HgZn6Te7 (I-4m2)

The starting structure is that of ZnTe (F-43m), with 1/7 of the Zn replaced by Hg in one ordered arrangement.

Method
We optimised the atoms and lattice with plane-wave r2SCAN in VASP, keeping the symmetry. We then ran the hybrid HSE06 (VASP) on the result. For comparison we relaxed it with PBEsol (VASP).

Computing times, on virtual CPUs of a shared Intel Xeon server
Method | k-points | One run
r2SCAN (VASP) | 7×7×7 | 5.5 min on 16 CPUs
PBEsol (VASP) | 7×7×7 | 1.9 min on 16 CPUs
r2SCAN-L (VASP) | 7×7×7 | 5.5 min on 8 CPUs
HSE06 (VASP) | 4×4×4 | 50 min on 16 CPUs
One run is the wall time to compute the 14-atom cell from scratch, at fixed geometry with those k-points, plus any analysis of its bands, orbitals and charges, which differs between methods.

Spin-orbit coupling is left out of the properties listed below, though the crystal holds Hg and Te.

Structure
{"space_group": "I-4m2 (No. 119)", "abc_angstrom": [4.364, 4.364, 43.39], "angles": [90, 90, 90], "sites": [["Zn", "4e", 0, 0, 0.2151], ["Zn", "4e", 0, 0, 0.3548], ["Zn", "4e", 0, 0, 0.0754], ["Te", "2c", 0, 0.5, 0.25], ["Te", "4f", 0.5, 0, 0.1801], ["Te", "4f", 0, 0.5, 0.1103], ["Te", "4f", 0.5, 0, 0.041], ["Hg", "2b", 0, 0, 0.5]]}

Zn has 4 Te at 2.64 to 2.66 Å; Hg has 4 Te at 2.81 Å.

Stability
At 0 K, the machine-learned potential MACE-MPA-0 finds no imaginary vibration in a supercell of 56 atoms.

Properties
Property | Method and value
Band gap (eV) | r2SCAN gives 1.27, HSE06 gives 1.70, PBEsol gives 0.79
Formation energy (eV/atom) | r2SCAN gives −0.508, PBEsol gives −0.358
Volume per atom (Å³) | r2SCAN gives 29.51, PBEsol gives 28.85
Harmonic-mean electron mass (m_e) | r2SCAN gives 0.099
Harmonic-mean hole mass (m_e) | r2SCAN gives 0.23

In r2SCAN the gap is direct; the valence edge is mainly Te p; the conduction edge is mainly Te s and Zn s.